Relaxed structures: Sn2CGe

Films of Sn2CGe with (11-20) faces were cut to different thicknesses. Each has the bulk's composition, and bare surfaces. Indices refer to the conventional cell of the ordered crystal (R3m). The in-plane lattice was held at the bulk's, and all atoms relaxed.

The (11-20) surface of Sn2CGe (R3m), 4.0 Å film, relaxed in PBE (GPAW):
8
Lattice="7.0747 0.0012 0 -2.2178 6.4907 0 0 0 14.9837" pbc="T T F"
Ge 1.105 4.185 5.842
C 5.677 0.937 6.989
Sn -0.972 3.009 7.219
Sn 1.58 6.474 7.231
Sn 2.689 3.229 7.752
Sn -2.08 6.255 7.764
C 4.568 4.182 7.995
Ge 2.214 0.94 9.141

The (11-20) surface of Sn2CGe (R3m), 6.0 Å film, relaxed in PBE (GPAW):
12
Lattice="7.0747 0.0012 0 -2.2178 6.4907 0 0 0 16.9674" pbc="T T F"
Ge 1.327 3.847 5.933
Sn 3.963 0.062 6.563
Sn 5.723 3.036 6.772
C 5.661 0.995 7.776
Ge 2.387 1.029 8.484
Sn 2.369 3.757 8.484
C 4.62 4.049 8.484
Sn -1.968 6.125 8.484
C 5.661 0.995 9.191
Sn 5.723 3.036 10.196
Sn 3.963 0.062 10.405
Ge 1.327 3.847 11.034

The (11-20) surface of Sn2CGe (R3m), 7.9 Å film, relaxed in PBE (GPAW):
16
Lattice="7.0747 0.0012 0 -2.2178 6.4907 0 0 0 18.9511" pbc="T T F"
Ge 1.378 3.832 5.763
Sn 1.665 6.378 6.681
C 5.713 0.943 6.978
Sn 6.017 3.075 7.01
Sn 2.574 3.504 8.258
Ge 2.27 0.891 8.502
C 4.703 4.145 8.458
Sn 4.61 6.446 8.548
Sn 5.719 3.201 10.403
Ge 1.161 4.137 10.449
C 5.812 0.899 10.493
Sn 3.683 0.259 10.693
Sn 4.908 6.321 11.941
C 4.605 4.188 11.973
Sn 2.774 3.133 12.27
Ge 2.487 0.586 13.188
